CoPtCu2Al4 (P4mm)

This crystal was built from CoPtNi2Al4 (P4mm; itself made from PtNi3Al4 by substitution) by replacing Ni by Cu.

How was it computed?
PBEsol: plane-wave DFT (VASP), gave the structure
HSE06: hybrid DFT (our DFT code), at the PBEsol geometry

Computing times, on virtual CPUs of a shared AMD EPYC server
Method | k-points | One run
PBEsol (VASP) | 13×13×3 | not given
MS0 (VASP) | 13×13×3 | not given
r2SCAN (our DFT code) | 13×13×3 | 86 s on 1 CPU
HSE06 (our DFT code) | 11×11×3 | 3.3 min on 8 CPUs
HSE03 (our DFT code) | 11×11×3 | 3.1 min on 8 CPUs
PBEsol+DMFT (w2dynamics) | 14×14×4 | not given
One run is the wall time to compute the 8-atom cell from scratch, at fixed geometry with those k-points, plus any analysis of its bands, orbitals and charges, which differs between methods. DMFT's k-points and times are for primitive cells, which can have fewer atoms, and one run covers its bands and all the iterations of its loop.

The anisotropy is the energy with the spins across an axis, as a mean over such directions, less that with them along it. Here that axis is the crystal's main axis of symmetry. It is the spin-orbit part alone, with no dipolar or shape energy, for a perfectly ordered crystal at 0 K, from the magnetic force theorem on a finer k-mesh than the one listed (in the first method, 22×22×5). In tests on 17 metals, PBEsol gave the measured sign for 16, but came within a factor of two for only 10. HSE06 tends to make a metal's bands too wide and its moments too large, so a GGA is often nearer to measurement. Bulk CoPtCu2Al4 was computed with parallel spins. At its relaxed geometry under PBEsol, one antiparallel start ends within 15 meV per magnetic atom, so the true order is left open.

Where are the atoms?
The crystal is tetragonal, P4mm (No. 99), with a = 2.883 Å, c = 12.384 Å. Its sites are Al 1a (0, 0, 0.8711), 1a (0, 0, 0.1449), 1a (0, 0, 0.3666), 1a (0, 0, 0.6173); Co 1b (1/2, 1/2, 0.2575); Cu 1b (1/2, 1/2, 0.4937), 1b (1/2, 1/2, 0.7419); Pt 1b (1/2, 1/2, 0.0069).

What does the calculation predict?
Property | PBEsol | HSE06
Formation energy (eV/atom) | −0.491 | n/a
Spin moment per atom (μB) | 0.05 | 0.15
Volume per atom (Å³) | 12.86 | n/a
Magnetocrystalline anisotropy (positive for an easy axis), in meV/atom | −0.002 | n/a

It has no band gap in PBEsol. It has none in HSE06 or HSE03 either. Dynamical mean-field theory (PBEsol+DMFT in w2dynamics; U = 7.3 eV and J = 0.88 eV on Co d) describes the paramagnet at 600 K. Such results depend on U and J. The paramagnet is a Fermi liquid. It has a mass enhancement of 1.4 and no large unscreened d moment.

What is known of its stability?
At 0 K, PBEsol in our DFT code finds no imaginary vibration at the zone centre, though the machine-learned potential SevenNet-0 finds it unstable, with imaginary vibration in a supercell of 32 atoms (down to 49i cm⁻¹).